Computed properties of C22H24Te4 (P-1)

This crystal was built from C22H24S4 (P-1) by replacing S by Te.

We optimised the atoms and lattice with plane-wave r2SCAN+D3(BJ) in our DFT code, keeping the symmetry. We then ran the hybrid DD-r2SCANH (our DFT code) on the result.

Computing times, on virtual CPUs of a shared AMD EPYC server
Method | k-points | One run
r2SCAN+D3(BJ) (our DFT code) | 4×2×2 | 79 s on 4 CPUs
TASK (VASP) | 4×2×2 | not given
r2SCAN+rVV10 (our DFT code) | 4×2×2 | 43 s on 6 CPUs
DD-r2SCANH (our DFT code) | 2×1×1 | 60 s on 4 CPUs
HSE06+D3(BJ) (our DFT code) | 3×2×2 | 98 s on 8 CPUs
One run is the wall time to compute the 100-atom cell from scratch, at fixed geometry with those k-points, plus any analysis of its bands, orbitals and charges, which differs between methods. One run of DD-r2SCANH (our DFT code) leaves out the run for its permittivity. Semilocal runs correct the energies, forces and stresses of HSE06+D3(BJ) (our DFT code) for a coarse k-mesh, and a single run's time leaves them out.

An atom moved by 1.2 Å as the cell relaxed, so its bonds may not be those that it was built with. The cell's proportions changed by 24% as it relaxed. The last r2SCAN+D3(BJ) run on this cell left a force of 0.08 eV/Å, so it isn't at rest in the electronic state that this run found. Spin-orbit coupling is left out of the properties listed below, though the crystal holds Te. The formation energy's elemental references include diamond-cubic C. DD-r2SCANH is a dielectric-dependent global hybrid on r2SCAN, whose share of exact exchange is 1/ε∞. By the cell's electronic permittivity in PBEsol, 1/ε∞ is 26.4%.

Property | Method and value
Band gap (eV) | r2SCAN+D3(BJ) gives 1.07, DD-r2SCANH gives 2.54
Formation energy (eV/atom) | r2SCAN+D3(BJ) gives 0.008
Volume per atom (Å³) | r2SCAN+D3(BJ) gives 11.35
Harmonic-mean electron mass (m_e) | r2SCAN+D3(BJ) gives 3.895

In r2SCAN+D3(BJ) the gap is direct; the valence edge is mainly Te p and C p; the conduction edge is mainly Te p and C p.

At 0 K, r2SCAN+D3(BJ) finds no imaginary vibration at the zone centre, though rVV10 in our DFT code finds almost no stiffness against one strain.

The crystal is triclinic (P-1). Its primitive cell in POSCAR format:
C22H24Te4
1.0
6.8939 0.057 0.1472
0.3656 9.6902 0.1855
0.756 1.0221 17.0252
H C Te
48 44 8
Direct
0.8959 0.7849 0.0981
0.1041 0.2151 0.9019
0.9884 0.6843 0.0214
0.0116 0.3157 0.9786
0.1379 0.8027 0.0595
0.8621 0.1973 0.9405
0.3882 0.5995 0.0796
0.6118 0.4005 0.9204
0.2215 0.4905 0.044
0.7785 0.5095 0.956
0.3176 0.4467 0.1362
0.6824 0.5533 0.8638
0.9797 0.4285 0.1974
0.0203 0.5715 0.8026
0.8841 0.4708 0.1043
0.1159 0.5292 0.8957
0.8033 0.5655 0.1854
0.1967 0.4345 0.8146
0.4776 0.7189 0.9485
0.5224 0.2811 0.0515
0.4505 0.881 0.9891
0.5495 0.119 0.0109
0.6693 0.8348 0.9356
0.3307 0.1652 0.0644
0.6326 0.059 0.8473
0.3674 0.941 0.1527
0.4106 0.1035 0.8982
0.5894 0.8965 0.1018
0.4227 0.0919 0.795
0.5773 0.9081 0.205
0.1348 0.9341 0.8209
0.8652 0.0659 0.1791
0.1491 0.9453 0.9229
0.8509 0.0547 0.0771
0.1551 0.7818 0.885
0.8449 0.2182 0.115
0.5248 0.7023 0.326
0.4752 0.2977 0.674
0.4435 0.5915 0.2107
0.5565 0.4085 0.7893
0.8682 0.7775 0.2286
0.1318 0.2225 0.7714
0.9374 0.7778 0.6843
0.0626 0.2222 0.3157
0.8019 0.8833 0.8014
0.1981 0.1167 0.1986
0.2421 0.7347 0.7654
0.7579 0.2653 0.2346
0.0302 0.972 0.4665
0.9698 0.028 0.5335
0.0591 0.8262 0.3154
0.9409 0.1738 0.6846
0.2455 0.8066 0.3433
0.7545 0.1934 0.6567
0.3808 0.7211 0.3046
0.6192 0.2789 0.6954
0.3338 0.6578 0.2385
0.6662 0.3422 0.7615
0.1502 0.6782 0.2089
0.8498 0.3218 0.7911
0.0135 0.762 0.2492
0.9865 0.238 0.7508
0.0948 0.6139 0.1352
0.9052 0.3861 0.8648
0.2665 0.5332 0.0969
0.7335 0.4668 0.9031
0.93 0.5139 0.157
0.07 0.4861 0.843
0.0249 0.7286 0.0752
0.9751 0.2714 0.9248
0.5123 0.534 0.5318
0.4877 0.466 0.4682
0.4729 0.6793 0.6826
0.5271 0.3207 0.3174
0.669 0.6914 0.6583
0.331 0.3086 0.3417
0.7856 0.7642 0.703
0.2144 0.2358 0.297
0.7073 0.8256 0.7692
0.2927 0.1744 0.2308
0.5097 0.8179 0.7928
0.4903 0.1821 0.2072
0.3954 0.7426 0.7489
0.6046 0.2574 0.2511
0.4248 0.8932 0.8631
0.5752 0.1068 0.1369
0.203 0.8874 0.8731
0.797 0.1126 0.1269
0.4761 0.0457 0.8503
0.5239 0.9543 0.1497
0.5114 0.8278 0.9386
0.4886 0.1722 0.0614
0.8491 0.9532 0.3732
0.1509 0.0468 0.6268
0.32 0.9041 0.4417
0.68 0.0959 0.5583
0.2894 0.569 0.6193
0.7106 0.431 0.3807
0.7818 0.6112 0.5536
0.2182 0.3888 0.4464